Crystal record: K2Al2P2S (C2/m)

This crystal was derived from Cs2Al2P2S (C2/m) by replacing Cs by K.

Method
The geometry is from r2SCAN (VASP, 450 eV cutoff) under symmetry constraints. Single-point runs followed with the hybrid HSE06 (VASP).

Computing times, on virtual CPUs of a shared Intel Xeon server
Method | k-points | One run
r2SCAN (VASP) | 7×7×7 | 4.7 min on 1 CPU
LAK (VASP) | 7×7×7 | 6.6 min on 1 CPU
B1WC (VASP) | 4×4×4 | 3.1 min on 8 CPUs
HSE06 (VASP) | 4×4×4 | 3.3 min on 8 CPUs
One run is the wall time to compute the 7-atom cell from scratch, at fixed geometry with those k-points, plus any analysis of its bands, orbitals and charges, which differs between methods.

The formation energy's elemental references include orthorhombic P and the S8 molecule. For the thermal conductivity, force constants were fitted to randomly displaced supercells, with k-meshes of their own, for the phonons' Boltzmann equation with three-phonon, four-phonon and isotope scattering. The crystal is perfect, ordered and at its 0 K volume, and conduction and scattering by electrons are left out. With r2SCAN or PBEsol, half of about 90 measured crystals came within a fifth and nine in ten within a factor of 2, not counting the softest and most anharmonic, for which no value is given. Heat that tunnels between modes is added, by Wigner's formula. Where no program gave Born charges under r2SCAN, PBEsol's were used, which in eleven tests changed a value by up to 4%. A learned potential lacks long-range dipole forces, and is typically 10 to 25% from DFT.

Structure
The crystal is monoclinic (C2/m). Its primitive cell in POSCAR format:
K2Al2P2S
1.0
0 -3.9043 0
-6.4753 1.9522 -0.1355
-2.231 1.9522 -6.7888
Al P S K
2 2 1 2
Direct
0.8077 0.6786 0.9369
0.1923 0.3214 0.0631
0.8024 0.3681 0.2367
0.1976 0.6319 0.7633
0 0 0
0.5689 0.7871 0.3508
0.4311 0.2129 0.6492

Properties
Method | Band gap (eV) | Formation energy (eV/atom) | Volume per atom (Å³) | Mean lattice thermal conductivity at 300 K (W/(m K))
r2SCAN | 2.49 | −0.977 | 24.35 | 2.82
HSE06 | 2.88 | n/a | n/a | n/a

In r2SCAN the gap is indirect; the valence edge is mainly P p. The machine-learned potential PET-OMat-S disagrees on the mean lattice thermal conductivity at 300 K, giving 1.69 W/(m K). PBEsol in the program VASP disagrees on the mean lattice thermal conductivity at 300 K, giving 2.05 W/(m K).

Stability
At 0 K, r2SCAN finds no imaginary vibration at the zone centre.